Relaxed structures: ZrSi2O6

In ZrSi2O6, every Si atom was replaced by C, Ti, Hf or Pb. Each began in the structure of ZrSi2O6, and the atoms and the lattice relaxed within its symmetry.

ZrC2O6 (C222), unstable to distortion according to a learned potential, relaxed in PBE (VASP):
{"group": "C222", "cell": {"a": 4.274, "b": 9.52, "c": 5.602}, "sites": [["C", "4k", 0.25, 0.25, 0.3622], ["O", "4h", 0, 0.19, 0.5], ["O", "8l", 0.1596, 0.3619, 0.2264], ["Zr", "2b", 0, 0.5, 0]]}

ZrHf2O6 (C222), relaxed in PBE (VASP):
{"group": "C222", "cell": {"a": 6.179, "b": 10.757, "c": 6.804}, "sites": [["Hf", "4k", 0.25, 0.25, 0.3339], ["O", "4h", 0, 0.2152, 0.5], ["O", "8l", 0.179, 0.392, 0.1677], ["Zr", "2b", 0, 0.5, 0]]}
